Crystal record: GaInBN3 (Cmcm)

GaInBN3 was modelled from GaAlBN3 (Cmcm; itself made from BN by substitution) by replacing Al by In.

How was it computed?
The geometry is from rev-vdW-DF2 (VASP, 520 eV cutoff) under symmetry constraints. Single-point runs followed with the hybrid HSE06@PBE (GPAW) and rSCAN (GPAW).

Computing times, on virtual CPUs of a shared server
Method | k-points | One run
rev-vdW-DF2 (VASP) | 8×8×5 | not given
rSCAN (GPAW) | 8×8×5 | 20 min on 8 CPUs
HSE06@PBE (GPAW) | 5×5×3 | 10 min on 6 CPUs
One run is the wall time to compute the 12-atom cell from scratch, at fixed geometry with those k-points, plus any analysis of its bands, orbitals and charges, which differs between methods.

A machine-learned potential finds that this structure, once disturbed, distorts and gains at least 202 meV per atom.

Where are the atoms?
data_GaInBN3
_symmetry_space_group_name_H-M 'Cmcm'
_symmetry_Int_Tables_number 63
_cell_length_a 3.001
_cell_length_b 16.993
_cell_length_c 5.467
_cell_angle_alpha 90
_cell_angle_beta 90
_cell_angle_gamma 90
loop_
_atom_site_label
_atom_site_fract_x
_atom_site_fract_y
_atom_site_fract_z
B1 0 0.2782 0.25
N1 0 0.362 0.25
N2 0 0.064 0.25
N3 0 0.7398 0.25
In1 0 0.0583 0.75
Ga1 0 0.6307 0.25

In has 3 N at 2.02 to 2.08 Å; Ga has 3 N at 1.85 to 1.88 Å; B has 3 N at 1.42 to 1.64 Å.

What does the calculation predict?
Band gap (eV): rev-vdW-DF2 gives 0.71, HSE06@PBE gives 1.83, rSCAN gives 1.02
Formation energy (eV/atom): rev-vdW-DF2 gives −0.092
Volume per atom (Å³): rev-vdW-DF2 gives 11.62
Harmonic-mean electron mass (m_e): rev-vdW-DF2 gives 0.232
Harmonic-mean hole mass (m_e): rev-vdW-DF2 gives 0.38

In rev-vdW-DF2 the gap is direct; the valence edge is mainly N p.